Relaxed structures: Ta5Ge3

Biaxial strain was applied to Ta5Ge3 in the (001) plane. Positive strain is tensile. The atoms and the rest of the lattice relaxed, so that the only stress is the imposed one.

Ta5Ge3 (I4/mcm), -1% biaxial strain in the (001) plane, relaxed in r2SCAN (VASP):
{"group": "I4/mcm", "cell": {"a": 6.564, "c": 12.132}, "sites": [["Ge", "4a", 0, 0, 0.25], ["Ge", "8h", 0.1356, 0.3644, 0], ["Ta", "4c", 0, 0, 0], ["Ta", "16l", 0.1612, 0.3388, 0.3457]]}

Ta5Ge3 (I4/mcm), -1% biaxial strain in the (001) plane, relaxed in PBE (VASP):
{"group": "I4/mcm", "cell": {"a": 6.6, "c": 12.208}, "sites": [["Ge", "4a", 0, 0, 0.25], ["Ge", "8h", 0.1362, 0.3638, 0], ["Ta", "4c", 0, 0, 0], ["Ta", "16l", 0.1607, 0.3393, 0.3453]]}

Ta5Ge3 (I4/mcm), -0.5% biaxial strain in the (001) plane, relaxed in r2SCAN (VASP):
{"group": "I4/mcm", "cell": {"a": 6.597, "c": 12.082}, "sites": [["Ge", "4a", 0, 0, 0.25], ["Ge", "8h", 0.1357, 0.3643, 0], ["Ta", "4c", 0, 0, 0], ["Ta", "16l", 0.161, 0.339, 0.3458]]}

Ta5Ge3 (I4/mcm), -0.5% biaxial strain in the (001) plane, relaxed in PBE (VASP):
{"group": "I4/mcm", "cell": {"a": 6.634, "c": 12.156}, "sites": [["Ge", "4a", 0, 0, 0.25], ["Ge", "8h", 0.1364, 0.3636, 0], ["Ta", "4c", 0, 0, 0], ["Ta", "16l", 0.1605, 0.3395, 0.3454]]}

Ta5Ge3 (I4/mcm), +0.5% biaxial strain in the (001) plane, relaxed in r2SCAN (VASP):
{"group": "I4/mcm", "cell": {"a": 6.664, "c": 11.982}, "sites": [["Ge", "4a", 0, 0, 0.25], ["Ge", "8h", 0.136, 0.364, 0], ["Ta", "4c", 0, 0, 0], ["Ta", "16l", 0.1608, 0.3392, 0.3462]]}

Ta5Ge3 (I4/mcm), +0.5% biaxial strain in the (001) plane, relaxed in PBE (VASP):
{"group": "I4/mcm", "cell": {"a": 6.7, "c": 12.055}, "sites": [["Ge", "4a", 0, 0, 0.25], ["Ge", "8h", 0.1368, 0.3632, 0], ["Ta", "4c", 0, 0, 0], ["Ta", "16l", 0.1601, 0.3399, 0.3457]]}

Ta5Ge3 (I4/mcm), +1% biaxial strain in the (001) plane, relaxed in r2SCAN (VASP):
{"group": "I4/mcm", "cell": {"a": 6.697, "c": 11.933}, "sites": [["Ge", "4a", 0, 0, 0.25], ["Ge", "8h", 0.1362, 0.3638, 0], ["Ta", "4c", 0, 0, 0], ["Ta", "16l", 0.1607, 0.3393, 0.3464]]}

Ta5Ge3 (I4/mcm), +1% biaxial strain in the (001) plane, relaxed in PBE (VASP):
{"group": "I4/mcm", "cell": {"a": 6.734, "c": 12.004}, "sites": [["Ge", "4a", 0, 0, 0.25], ["Ge", "8h", 0.137, 0.363, 0], ["Ta", "4c", 0, 0, 0], ["Ta", "16l", 0.16, 0.34, 0.3459]]}

Ta5Ge3 (I4/mcm), +1% biaxial strain in the (001) plane, other dimensions held, relaxed in r2SCAN (VASP):
{"group": "I4/mcm", "cell": {"a": 6.697, "c": 12.032}, "sites": [["Ge", "4a", 0, 0, 0.25], ["Ge", "8h", 0.1362, 0.3638, 0], ["Ta", "4c", 0, 0, 0], ["Ta", "16l", 0.1607, 0.3393, 0.3462]]}

Ta5Ge3 (I4/mcm), +1% biaxial strain in the (001) plane, other dimensions held, relaxed in PBE (VASP):
{"group": "I4/mcm", "cell": {"a": 6.734, "c": 12.105}, "sites": [["Ge", "4a", 0, 0, 0.25], ["Ge", "8h", 0.137, 0.363, 0], ["Ta", "4c", 0, 0, 0], ["Ta", "16l", 0.16, 0.34, 0.3457]]}
